Relaxed structures: Pb2SnS2Se

A uniaxial stress strained Pb2SnS2Se along [100]. Positive strain is tensile. Indices refer to the conventional cell of the ordered crystal (Imm2). The atoms and the rest of the lattice relaxed, so that the only stress is the imposed one.

Pb2SnS2Se (Imm2), -2% uniaxial strain along [100], relaxed in PBEsol (GPAW):
{"group": "Imm2", "cell": {"a": 4.087, "b": 5.925, "c": 12.694}, "sites": [["Pb", "2a", 0, 0, 0.0055], ["Pb", "2a", 0, 0, 0.3347], ["S", "2b", 0, 0.5, 0.0033], ["S", "2b", 0, 0.5, 0.6681], ["Se", "2b", 0, 0.5, 0.3278], ["Sn", "2a", 0, 0, 0.6606]]}

Pb2SnS2Se (Imm2), -1% uniaxial strain along [100], relaxed in PBEsol (GPAW):
{"group": "Imm2", "cell": {"a": 4.128, "b": 5.923, "c": 12.615}, "sites": [["Pb", "2a", 0, 0, 0.0056], ["Pb", "2a", 0, 0, 0.3347], ["S", "2b", 0, 0.5, 0.0033], ["S", "2b", 0, 0.5, 0.6681], ["Se", "2b", 0, 0.5, 0.3277], ["Sn", "2a", 0, 0, 0.6607]]}

Pb2SnS2Se (Imm2), +1% uniaxial strain along [100], relaxed in PBEsol (GPAW):
{"group": "Imm2", "cell": {"a": 4.212, "b": 5.919, "c": 12.462}, "sites": [["Pb", "2a", 0, 0, 0.0056], ["Pb", "2a", 0, 0, 0.3349], ["S", "2b", 0, 0.5, 0.003], ["S", "2b", 0, 0.5, 0.668], ["Se", "2b", 0, 0.5, 0.3277], ["Sn", "2a", 0, 0, 0.6607]]}

Pb2SnS2Se (Imm2), +2% uniaxial strain along [100], relaxed in PBEsol (GPAW):
{"group": "Imm2", "cell": {"a": 4.253, "b": 5.916, "c": 12.388}, "sites": [["Pb", "2a", 0, 0, 0.0057], ["Pb", "2a", 0, 0, 0.3351], ["S", "2b", 0, 0.5, 0.0029], ["S", "2b", 0, 0.5, 0.668], ["Se", "2b", 0, 0.5, 0.3276], ["Sn", "2a", 0, 0, 0.6608]]}

Pb2SnS2Se (Imm2), +2% uniaxial strain along [100], other dimensions held, relaxed in PBEsol (GPAW) (doubtful):
{"group": "Imm2", "cell": {"a": 4.253, "b": 5.921, "c": 12.538}, "sites": [["Pb", "2a", 0, 0, 0.0059], ["Pb", "2a", 0, 0, 0.3351], ["S", "2b", 0, 0.5, 0.0028], ["S", "2b", 0, 0.5, 0.6677], ["Se", "2b", 0, 0.5, 0.3275], ["Sn", "2a", 0, 0, 0.661]]}
